Tetragonal TaAu2 from first principles

This crystal was modelled from HfAu2 (I4/mmm) by replacing Hf by Ta.

The geometry is from r2SCAN (our DFT code, 500 eV cutoff) under symmetry constraints. Values from PBEsol (our DFT code) follow a separate relaxation.

Computing times, on virtual CPUs of a shared AMD EPYC server
Method | k-points | One run
r2SCAN (our DFT code) | 11×11×11 | 29 s on 1 CPU
PBEsol (our DFT code) | 11×11×11 | 12 s on 1 CPU
r2SCAN+rVV10 (VASP) | 11×11×11 | not given
HSE06 (our DFT code) | 9×9×9 | 29 s on 4 CPUs
RPA@r2SCAN (VASP) | n/a | not given
One run is the wall time to compute the 3-atom cell from scratch, at fixed geometry with those k-points, plus any analysis of its bands, orbitals and charges, which differs between methods. The RPA's time for a cell covers about twenty starts of its program, on the primitive cell and several k-meshes, which count as one run.

A machine-learned potential finds that this structure, once disturbed, distorts and gains at least 47 meV per atom. The plasma energy is the unscreened one, from the bands' slopes on the Fermi surface, which was sampled on a fine grid of its own, and not on the k-mesh. It is not the plasmon's energy, which is shifted by transitions between bands. Among metals that have been measured, Drude fits to optical data mostly come within 10% of such values for simple and noble metals. They are up to about 40% lower for transition metals and their compounds, and lower still for strongly correlated ones. The mean over directions is a root mean square. Spin-orbit coupling can matter with Au and Ta: in tests on metals with 5d elements, it lowered the plasma energy by 5% typically and 17% at most. The product ρλ of resistivity and mean free path follows from the Fermi surface alone, which was sampled on a fine grid of its own, and not on the k-mesh. It assumes one mean free path λ for all electrons, and gives neither ρ nor λ by itself. The smaller it is, the less resistivity a thin film's or wire's surfaces add. As a guide to real films it is rough: among metals that have been measured, fits to resistivity against thickness match it for some, and are larger for most, at times tenfold. The mean over directions is a harmonic one. Spin-orbit coupling can matter with Au and Ta: in tests on W and Pt, it raised ρλ by 10 to 25%.

Method | Formation energy (eV/atom) | Volume per atom (Å³) | Drude plasma energy (mean over directions), in eV | Resistivity times mean free path, ρλ (mean over directions), in 10⁻¹⁶ Ω m²
r2SCAN | 0.036 | 17.29 | 4.35 | 13.3
PBEsol | −0.017 | 16.97 | 4.29 | 12.3

It has no band gap in r2SCAN, and the states at the Fermi level are mainly Ta d. It has none in HSE06 either. BEEF-vdW in the program VASP has no result, as it relaxes the crystal to another structure.

At 0 K, PBEsol finds it unstable against strain, though local-orbital optB88-vdW in the program CP2K finds no imaginary vibration at the zone centre. In r2SCAN it is unstable against its elements. The RPA's numerical error is about 5 meV per atom in a crystal with a clear gap and 15 in one without, or at times three times that, so it doesn't resolve smaller differences. In RPA@r2SCAN (VASP), at the r2SCAN geometry, this crystal's formation energy from the elements is 0.026 eV/atom.

The crystal is tetragonal (I4/mmm). Its primitive cell in fractional coordinates:
a, b, c = 3.413, 3.413, 5.065 Å; α, β, γ = 109.69°, 70.31°, 90°
Ta 0 0 0
Au 0.3313 0.6687 0.3374
Au 0.6687 0.3313 0.6626